Relaxed structures: CaCo3V4O12

In CaCo3V4O12, one O atom in 24 was replaced by N or Cl. All runs used one cell of 40 atoms, in which the atoms and the lattice relaxed.

N substituting for O in CaCo3V4O12 (Im-3), 1 in 24, spin-polarized, relaxed in r2SCAN:
40
Lattice="0 0 7.3733 -7.3262 0.0103 0 0.0099 -7.2406 0" pbc="T T T"
O -5.042 -5.892 0
N -2.298 -5.805 0
Co -3.631 -3.909 0
Co -7.316 -3.612 0
O -5.125 -1.336 0
O -2.183 -1.292 0
Ca -7.297 -0.024 0
Co -3.646 -0.016 0
O -0.022 -5.043 1.319
O -7.302 -2.206 1.357
O -4.986 -3.662 1.492
O -2.32 -3.585 1.501
V -1.862 -5.46 1.757
V -5.503 -5.421 1.839
V -1.817 -1.811 1.849
V -5.485 -1.807 1.854
O -5.982 -7.188 2.195
O -1.335 -0.005 2.19
O -3.679 -1.398 2.329
O -3.635 -5.807 2.377
Co -0.016 -6.88 3.687
O -5.948 -4.973 3.687
O -1.356 -5.009 3.687
Ca -3.614 -3.645 3.687
Co -0.015 -3.611 3.687
O -5.873 -2.285 3.687
O -1.463 -2.295 3.687
Co -3.66 0.005 3.687
O -3.635 -5.807 4.996
O -3.679 -1.398 5.045
O -5.982 -7.188 5.178
O -1.335 -0.005 5.184
V -5.503 -5.421 5.534
V -5.485 -1.807 5.519
V -1.817 -1.811 5.525
V -1.862 -5.46 5.616
O -4.986 -3.662 5.881
O -2.32 -3.585 5.872
O -7.302 -2.206 6.016
O -0.022 -5.043 6.054

N substituting for O in CaCo3V4O12 (Im-3), 1 in 24, spin-polarized, relaxed in PBEsol (doubtful):
40
Lattice="0 0 7.2253 -7.201 -0.0352 0 -0.0353 -7.1913 0" pbc="T T T"
Ca -7.228 -7.216 0
Co -3.628 -7.188 0
O -5.119 -6 0
N -2.407 -5.791 0
Co -3.505 -3.876 0
Co -7.194 -3.63 0
O -4.984 -1.354 0
O -2.151 -1.232 0
O -0.049 -4.983 1.285
O -7.19 -2.248 1.293
O -4.857 -3.675 1.381
O -2.288 -3.542 1.428
V -5.463 -5.435 1.806
V -1.895 -5.38 1.755
V -5.387 -1.854 1.791
V -1.791 -1.763 1.804
O -1.318 -7.147 2.218
O -5.919 -0.059 2.231
O -3.656 -5.832 2.346
O -3.598 -1.394 2.318
Co -0.04 -7.179 3.613
O -5.882 -4.944 3.613
O -1.437 -4.83 3.613
Ca -3.598 -3.614 3.613
Co -0.033 -3.592 3.613
O -5.781 -2.386 3.613
O -1.352 -2.245 3.613
Co -3.602 -0.021 3.613
O -3.656 -5.832 4.879
O -3.598 -1.394 4.908
O -1.318 -7.147 5.007
O -5.919 -0.059 4.994
V -5.463 -5.435 5.42
V -5.387 -1.854 5.434
V -1.791 -1.763 5.421
V -1.895 -5.38 5.471
O -4.857 -3.675 5.844
O -2.288 -3.542 5.797
O -0.049 -4.983 5.94
O -7.19 -2.248 5.932

Cl substituting for O in CaCo3V4O12 (Im-3), 1 in 24, spin-polarized, relaxed in r2SCAN:
40
Lattice="0 0 7.5994 -7.3128 -0.0915 0 -0.0917 -7.2557 0" pbc="T T T"
Ca -7.254 -7.323 0
O -5.233 -6.09 0
Cl -2.492 -5.968 0
Co -7.356 -3.728 0
Co -3.662 -3.386 0
O -2.473 -1.577 0
O -5.167 -1.534 0
Co -3.848 -0.245 0
O -0.092 -2.171 1.349
O -7.33 -5.141 1.392
O -5.028 -3.667 1.546
O -2.363 -3.682 1.633
V -5.515 -5.535 1.933
V -5.534 -1.921 1.899
V -1.858 -1.822 1.92
V -1.793 -5.397 2.122
O -1.43 -7.212 2.298
O -5.967 -0.125 2.259
O -3.649 -1.473 2.446
O -3.741 -5.82 2.502
Co -3.756 -7.3 3.8
O -5.95 -5.003 3.8
O -1.323 -4.835 3.8
Co -7.279 -3.644 3.8
Ca -3.803 -3.645 3.8
O -5.941 -2.316 3.8
O -1.294 -2.166 3.8
Co -7.285 -0.436 3.8
O -3.741 -5.82 5.097
O -3.649 -1.473 5.153
O -1.43 -7.212 5.301
O -5.967 -0.125 5.34
V -1.793 -5.397 5.477
V -5.515 -5.535 5.666
V -5.534 -1.921 5.7
V -1.858 -1.822 5.679
O -2.363 -3.682 5.967
O -5.028 -3.667 6.054
O -7.33 -5.141 6.208
O -0.092 -2.171 6.25

Cl substituting for O in CaCo3V4O12 (Im-3), 1 in 24, spin-polarized, relaxed in PBEsol (doubtful):
40
Lattice="0 0 7.4416 -7.2345 -0.0621 0 -0.0624 -7.1909 0" pbc="T T T"
O -5.195 -6.068 0
Cl -2.497 -5.89 0
Co -7.254 -3.65 0
Co -3.619 -3.358 0
O -5.093 -1.549 0
O -2.378 -1.48 0
Co -3.816 -0.24 0
Ca -7.145 -0.119 0
O -7.265 -5.016 1.324
O -0.037 -2.217 1.323
O -4.932 -3.683 1.495
O -2.346 -3.597 1.568
V -5.423 -5.485 1.878
V -5.45 -1.893 1.898
V -1.822 -1.809 1.911
V -1.721 -5.336 2.057
O -1.349 -7.167 2.279
O -5.94 -0.084 2.275
O -3.643 -1.383 2.403
O -3.639 -5.797 2.454
Co -7.286 -7.196 3.721
Co -3.665 -7.203 3.721
O -5.913 -4.98 3.721
O -1.359 -4.744 3.721
Co -7.203 -3.58 3.721
Ca -3.706 -3.634 3.721
O -5.795 -2.361 3.721
O -1.349 -2.201 3.721
O -3.639 -5.797 4.987
O -3.643 -1.383 5.039
O -1.349 -7.167 5.162
O -5.94 -0.084 5.167
V -1.721 -5.336 5.385
V -5.45 -1.893 5.543
V -1.822 -1.809 5.531
V -5.423 -5.485 5.564
O -4.932 -3.683 5.947
O -2.346 -3.597 5.874
O -7.265 -5.016 6.118
O -0.037 -2.217 6.118
